Crystal record: Zn5CdW2N8 (P1)

This crystal was derived from Zn3WN4 (Pmn21) by replacing 16.7% of the Zn by Cd in an ordered pattern.

How was it computed?
Structure relaxed by r2SCAN in the program VASP. Also run on that structure: the hybrid HSE06@PBE (GPAW).

Computing times, on virtual CPUs of a shared server
Method | k-points | One run
r2SCAN (VASP) | 4×5×5 | not given
r2SCAN (GPAW) | 4×5×5 | 26 min on 8 CPUs
HSE06@PBE (GPAW) | 3×3×3 | 7.1 min on 8 CPUs
One run is the wall time to compute the 16-atom cell from scratch, at fixed geometry with those k-points, plus any analysis of its bands, orbitals and charges, which differs between methods.

The HSE06@PBE k-mesh misses a band edge, which was reached by a step of 0.09 eV along the r2SCAN bands. Spin-orbit coupling is left out of the properties listed below, though the crystal holds W.

Where are the atoms?
Triclinic, P1 (No. 1), with a = 5.392 Å, b = 5.732 Å, c = 6.589 Å, α = 89.9°, β = 89.7°, γ = 89.9°
N (0.890, 0.828, 0.765), (0.390, 0.165, 0.735), (0.851, 0.827, 0.237), (0.395, 0.202, 0.262), (0.892, 0.357, 0.999), (0.394, 0.633, 0.520), (0.428, 0.655, 0.979), (0.924, 0.330, 0.502)
Cd (0.267, 0.835, 0.251)
Zn (0.772, 0.176, 0.250), (0.267, 0.834, 0.749), (0.770, 0.166, 0.753), (0.270, 0.332, 0.993), (0.770, 0.664, 0.506)
W (0.770, 0.666, 0.996), (0.272, 0.330, 0.505)

What does the calculation predict?
Method | Band gap (eV) | Formation energy (eV/atom) | Volume per atom (Å³) | Harmonic-mean electron mass (m_e)
r2SCAN | 2.63 | −0.377 | 12.73 | 0.806
HSE06@PBE | 3.45 | n/a | n/a | n/a

In r2SCAN the gap is indirect; the conduction edge is mainly N s and Zn s. The machine-learned potential PET-OMat-S disagrees on the formation energy, giving −0.242 eV/atom.

What is known of its stability?
At 0 K, the machine-learned potential PET-OMat-S finds no imaginary vibration in a supercell of 32 atoms. Its r2SCAN energy of mixing from Zn3WN4 and Cd3WN4 in the Pmn21 structure is +13 meV/atom.